Computed properties of CuAlF4 (R-3m)

CuAlF4 was derived from CuGaF4 (R-3m; itself made from CdF2 by substitution) by replacing Ga by Al.

How was it computed?
The geometry is from PBE (GPAW, 600 eV cutoff) under symmetry constraints. Values from the machine-learned potential SevenNet-0 follow a separate relaxation.

Computing times, on virtual CPUs of a shared server
Method | k-points | One run
PBE (GPAW) | 12×12×12 | 3.5 min on 6 CPUs
SevenNet-0 | n/a | under 1 s on 1 CPU
One run is the wall time to compute the 6-atom cell from scratch, at fixed geometry with those k-points, plus any analysis of its bands, orbitals and charges, which differs between methods.

A machine-learned potential finds that this structure, once disturbed, distorts and gains at least 230 meV per atom.

Where are the atoms?
The crystal is trigonal (R-3m). Its primitive cell in JSON:
{"lattice_angstrom": [[-1.8102, 3.1354, 0.0], [1.8102, 3.1354, 0.0], [-1.8102, -1.0451, -5.7936]], "species": ["F", "F", "F", "F", "Cu", "Al"], "fractional": [[0.397, 0.206, 0.8089], [0.1445, 0.711, 0.5665], [0.8555, 0.289, 0.4335], [0.603, 0.794, 0.1911], [0.0, 0.0, 0.0], [0.5, 0.0, 0.5]]}

Al has 8 F at 1.79 to 2.13 Å; Cu has 8 F at 2.37 to 2.51 Å.

What is known of its stability?
At 0 K, SevenNet-0 finds it unstable against strain.

What does the calculation predict?
Band gap (eV): PBE gives 0.08
Formation energy (eV/atom): PBE gives −2.272, SevenNet-0 gives −2.318
Volume per atom (Å³): PBE gives 10.96, SevenNet-0 gives 10.75

The PBE gap is so narrow that the bands may be crossed or inverted.